Relaxed structures: Mg3ZnO4

One point defect at a time was put into Mg3ZnO4: Zn-on-Mg antisite (site 2 of 2); Zn vacancy. The perfect cell has 32 atoms. Its lattice was held, and the atoms relaxed.

Mg3ZnO4 (Cmmm), relaxed in r2SCAN+D4:
{"group": "Cmmm", "cell": {"a": 5.95, "b": 8.418, "c": 2.979}, "sites": [["Mg", "2b", 0, 0.5, 0], ["Mg", "4f", 0.25, 0.25, 0.5], ["O", "4h", 0.2451, 0.5, 0.5], ["O", "4i", 0, 0.2527, 0], ["Zn", "2a", 0, 0, 0]]}

A neutral Zn-on-Mg antisite (site 2 of 2) in Mg3ZnO4 (Cmmm), 32-atom cell, relaxed in r2SCAN:
{"group": "C2/m", "cell": {"a": 11.931, "b": 5.974, "c": 10.336, "beta": 125.25}, "sites": [["Mg", "2a", 0, 0, 0], ["Mg", "2b", 0, 0.5, 0], ["Mg", "2c", 0, 0, 0.5], ["Mg", "4i", 0.2484, 0.5, 0.4998], ["Mg", "4i", 0.2494, 0, 0.9989], ["Mg", "8j", 0.2496, 0.2502, 0.7497], ["O", "4i", 0.1271, 0, 0.7496], ["O", "4i", 0.1272, 0.5, 0.2499], ["O", "4i", 0.1279, 0, 0.2501], ["O", "4i", 0.1284, 0.5, 0.7527], ["O", "8j", 0.1263, 0.25, 0.0027], ["O", "8j", 0.1275, 0.2472, 0.5024], ["Zn", "2d", 0, 0.5, 0.5], ["Zn", "8j", 0.0002, 0.2499, 0.2498]]}

A neutral Zn-on-Mg antisite (site 2 of 2) in Mg3ZnO4 (Cmmm), 32-atom cell, relaxed in PBEsol:
{"group": "C2/m", "cell": {"a": 11.943, "b": 5.985, "c": 10.349, "beta": 125.24}, "sites": [["Mg", "2a", 0, 0, 0], ["Mg", "2b", 0, 0.5, 0], ["Mg", "2c", 0, 0, 0.5], ["Mg", "4i", 0.2481, 0.5, 0.4997], ["Mg", "4i", 0.2494, 0, 0.9988], ["Mg", "8j", 0.2494, 0.2503, 0.7496], ["O", "4i", 0.1269, 0, 0.7496], ["O", "4i", 0.1271, 0.5, 0.2499], ["O", "4i", 0.1279, 0, 0.2501], ["O", "4i", 0.1279, 0.5, 0.7524], ["O", "8j", 0.1264, 0.2499, 0.0028], ["O", "8j", 0.1274, 0.2472, 0.5023], ["Zn", "2d", 0, 0.5, 0.5], ["Zn", "8j", 0.0003, 0.2498, 0.2498]]}

A neutral Zn-on-Mg antisite (site 2 of 2) in Mg3ZnO4 (Cmmm), 32-atom cell, relaxed in r2SCAN+D4:
{"group": "C2/m", "cell": {"a": 11.899, "b": 5.959, "c": 10.308, "beta": 125.25}, "sites": [["Mg", "2a", 0, 0, 0], ["Mg", "2b", 0, 0.5, 0], ["Mg", "2c", 0, 0, 0.5], ["Mg", "4i", 0.2484, 0.5, 0.4998], ["Mg", "4i", 0.2495, 0, 0.9989], ["Mg", "8j", 0.2497, 0.2502, 0.7498], ["O", "4i", 0.1272, 0, 0.7496], ["O", "4i", 0.1272, 0.5, 0.2499], ["O", "4i", 0.128, 0, 0.2501], ["O", "4i", 0.1285, 0.5, 0.7527], ["O", "8j", 0.1263, 0.25, 0.0027], ["O", "8j", 0.1276, 0.2471, 0.5025], ["Zn", "2d", 0, 0.5, 0.5], ["Zn", "8j", 0.0002, 0.2499, 0.2498]]}

A neutral Zn vacancy in Mg3ZnO4 (Cmmm), 32-atom cell, spin-polarized, relaxed in r2SCAN:
{"group": "Fmmm", "cell": {"a": 5.974, "b": 11.931, "c": 16.881}, "sites": [["Mg", "8h", 0, 0.2425, 0], ["Mg", "8i", 0, 0, 0.2513], ["Mg", "32p", 0.2445, 0.1223, 0.1225], ["O", "8i", 0, 0, 0.1326], ["O", "8i", 0, 0, 0.3749], ["O", "16k", 0.25, 0.1241, 0.25], ["O", "16m", 0, 0.2489, 0.1254], ["O", "16o", 0.2331, 0.1324, 0.5], ["Zn", "4b", 0, 0, 0.5], ["Zn", "8c", 0, 0.25, 0.25]]}

A neutral Zn vacancy in Mg3ZnO4 (Cmmm), 32-atom cell, spin-polarized, relaxed in PBEsol:
{"group": "Fmmm", "cell": {"a": 5.985, "b": 11.943, "c": 16.906}, "sites": [["Mg", "8h", 0, 0.2423, 0], ["Mg", "8i", 0, 0, 0.2513], ["Mg", "32p", 0.245, 0.1222, 0.1224], ["O", "8i", 0, 0, 0.1328], ["O", "8i", 0, 0, 0.3742], ["O", "16k", 0.25, 0.1245, 0.25], ["O", "16m", 0, 0.249, 0.1254], ["O", "16o", 0.233, 0.1319, 0.5], ["Zn", "4b", 0, 0, 0.5], ["Zn", "8c", 0, 0.25, 0.25]]}

A neutral Zn vacancy in Mg3ZnO4 (Cmmm), 32-atom cell, spin-polarized, relaxed in r2SCAN+D4:
{"group": "Fmmm", "cell": {"a": 5.959, "b": 11.899, "c": 16.836}, "sites": [["Mg", "8h", 0, 0.2424, 0], ["Mg", "8i", 0, 0, 0.2512], ["Mg", "32p", 0.2446, 0.1222, 0.1225], ["O", "8i", 0, 0, 0.1325], ["O", "8i", 0, 0, 0.3747], ["O", "16k", 0.25, 0.124, 0.25], ["O", "16m", 0, 0.2489, 0.1254], ["O", "16o", 0.2331, 0.1323, 0.5], ["Zn", "4b", 0, 0, 0.5], ["Zn", "8c", 0, 0.25, 0.25]]}
